Relaxed structures: Ge2SiC3

In Ge2SiC3, every Si atom was replaced by Sn or Pb. Each began in the structure of Ge2SiC3, and the atoms and the lattice relaxed within its symmetry.

Ge2SiC3 (P3m1), relaxed in r2SCAN (VASP):
{"group": "P3m1", "cell": {"a": 3.178, "c": 8.004}, "sites": [["C", "1b", "1/3", "2/3", 0.3623], ["C", "1c", "2/3", "1/3", 0.675], ["C", "1c", "2/3", "1/3", 0.8756], ["Ge", "1a", 0, 0, 0.2744], ["Ge", "1a", 0, 0, 0.9666], ["Si", "1b", "1/3", "2/3", 0.5961]]}

Ge2SiC3 (P3m1), relaxed in PBEsol (VASP):
{"group": "P3m1", "cell": {"a": 3.174, "c": 7.996}, "sites": [["C", "1b", "1/3", "2/3", 0.3619], ["C", "1c", "2/3", "1/3", 0.6762], ["C", "1c", "2/3", "1/3", 0.8749], ["Ge", "1a", 0, 0, 0.2743], ["Ge", "1a", 0, 0, 0.9665], ["Si", "1b", "1/3", "2/3", 0.5963]]}

Ge2SiC3 (P3m1), relaxed in LDA (GPAW):
{"group": "P3m1", "cell": {"a": 3.16, "c": 7.952}, "sites": [["C", "1b", "1/3", "2/3", 0.3621], ["C", "1c", "2/3", "1/3", 0.6765], ["C", "1c", "2/3", "1/3", 0.8743], ["Ge", "1a", 0, 0, 0.2739], ["Ge", "1a", 0, 0, 0.9667], ["Si", "1b", "1/3", "2/3", 0.5965]]}

Ge2SiC3 (P3m1), relaxed in r2SCAN+D3(BJ) (VASP):
{"group": "P3m1", "cell": {"a": 3.177, "c": 7.992}, "sites": [["C", "1b", "1/3", "2/3", 0.3628], ["C", "1c", "2/3", "1/3", 0.6749], ["C", "1c", "2/3", "1/3", 0.8751], ["Ge", "1a", 0, 0, 0.2742], ["Ge", "1a", 0, 0, 0.9668], ["Si", "1b", "1/3", "2/3", 0.5962]]}

Ge2SnC3 (P3m1), relaxed in r2SCAN (VASP):
{"group": "P3m1", "cell": {"a": 3.349, "c": 8.447}, "sites": [["C", "1b", "1/3", "2/3", 0.3378], ["C", "1c", "2/3", "1/3", 0.6999], ["C", "1c", "2/3", "1/3", 0.8856], ["Ge", "1a", 0, 0, 0.2605], ["Ge", "1a", 0, 0, 0.9686], ["Sn", "1b", "1/3", "2/3", 0.5976]]}

Ge2SnC3 (P3m1), relaxed in PBEsol (VASP):
{"group": "P3m1", "cell": {"a": 3.337, "c": 8.432}, "sites": [["C", "1b", "1/3", "2/3", 0.3378], ["C", "1c", "2/3", "1/3", 0.7009], ["C", "1c", "2/3", "1/3", 0.8851], ["Ge", "1a", 0, 0, 0.2607], ["Ge", "1a", 0, 0, 0.9685], ["Sn", "1b", "1/3", "2/3", 0.597]]}

Ge2SnC3 (P3m1), relaxed in LDA (GPAW):
{"group": "P3m1", "cell": {"a": 3.312, "c": 8.365}, "sites": [["C", "1b", "1/3", "2/3", 0.3387], ["C", "1c", "2/3", "1/3", 0.7005], ["C", "1c", "2/3", "1/3", 0.8845], ["Ge", "1a", 0, 0, 0.2607], ["Ge", "1a", 0, 0, 0.9687], ["Sn", "1b", "1/3", "2/3", 0.597]]}

Ge2PbC3 (P3m1), relaxed in r2SCAN (VASP):
{"group": "P3m1", "cell": {"a": 3.395, "c": 8.672}, "sites": [["C", "1b", "1/3", "2/3", 0.327], ["C", "1c", "2/3", "1/3", 0.7134], ["C", "1c", "2/3", "1/3", 0.8882], ["Ge", "1a", 0, 0, 0.2556], ["Ge", "1a", 0, 0, 0.9703], ["Pb", "1b", "1/3", "2/3", 0.5956]]}

Ge2PbC3 (P3m1), relaxed in PBEsol (VASP):
{"group": "P3m1", "cell": {"a": 3.377, "c": 8.662}, "sites": [["C", "1b", "1/3", "2/3", 0.3271], ["C", "1c", "2/3", "1/3", 0.7142], ["C", "1c", "2/3", "1/3", 0.8877], ["Ge", "1a", 0, 0, 0.2559], ["Ge", "1a", 0, 0, 0.9706], ["Pb", "1b", "1/3", "2/3", 0.5945]]}

Ge2PbC3 (P3m1), relaxed in LDA (GPAW):
{"group": "P3m1", "cell": {"a": 3.351, "c": 8.572}, "sites": [["C", "1b", "1/3", "2/3", 0.3286], ["C", "1c", "2/3", "1/3", 0.7129], ["C", "1c", "2/3", "1/3", 0.8873], ["Ge", "1a", 0, 0, 0.2562], ["Ge", "1a", 0, 0, 0.9705], ["Pb", "1b", "1/3", "2/3", 0.5946]]}

Ge2PbC3 (P3m1), relaxed in r2SCAN+D3(BJ) (VASP):
{"group": "P3m1", "cell": {"a": 3.392, "c": 8.696}, "sites": [["C", "1b", "1/3", "2/3", 0.3247], ["C", "1c", "2/3", "1/3", 0.7161], ["C", "1c", "2/3", "1/3", 0.889], ["Ge", "1a", 0, 0, 0.2544], ["Ge", "1a", 0, 0, 0.9709], ["Pb", "1b", "1/3", "2/3", 0.5949]]}
